Crystal record: MgMo2Ni2Rh (I4mm)

This crystal was built from MgMo2Rh3 (P4/mmm) by replacing 66.7% of the Rh by Ni in an ordered pattern.

How was it computed?
We optimised the atoms and lattice with plane-wave r2SCAN in VASP, keeping the symmetry. For comparison we relaxed it with the machine-learned potential MACE-MPA-0.

Computing times, on virtual CPUs of a shared Intel Xeon server
Method | k-points | One run
r2SCAN (VASP) | 8×8×8 | 4.2 min on 8 CPUs
MVS (VASP) | 8×8×8 | 4.3 min on 8 CPUs
MACE-MPA-0 | n/a | under 1 s on 1 CPU
One run is the wall time to compute the 12-atom cell from scratch, at fixed geometry with those k-points, plus any analysis of its bands, orbitals and charges, which differs between methods.

The properties listed below are for a state with no moment on Ni. The density of states is a broadened average over interpolated bands, and can be 20% or more from the value at the Fermi level itself.

Where are the atoms?
data_MgMo2Ni2Rh
_symmetry_space_group_name_H-M 'I4mm'
_symmetry_Int_Tables_number 107
_cell_length_a 3.832
_cell_length_b 3.832
_cell_length_c 22.291
_cell_angle_alpha 90
_cell_angle_beta 90
_cell_angle_gamma 90
loop_
_atom_site_label
_atom_site_fract_x
_atom_site_fract_y
_atom_site_fract_z
Mg1 0 0.5 0.4982
Mo1 0 0.5 0.1647
Mo2 0 0.5 0.3375
Rh1 0 0 0.251
Ni1 0 0 0.7503
Ni2 0 0 0.0852
Rh2 0 0 0.5821
Ni3 0 0 0.4158
Ni4 0 0 0.9148

What does the calculation predict?
Property | r2SCAN | MACE-MPA-0
Formation energy (eV/atom) | −0.082 | −0.105
Volume per atom (Å³) | 13.64 | 13.89
Bulk modulus (GPa) | n/a | 149
Density of states within 0.4 eV of E_F (states/eV per atom) | 0.69 | n/a

It has no band gap in r2SCAN, and the states at the Fermi level are mainly Mo d and Ni d.

What is known of its stability?
At 0 K, MACE-MPA-0 finds no imaginary vibration in a supercell of 48 atoms.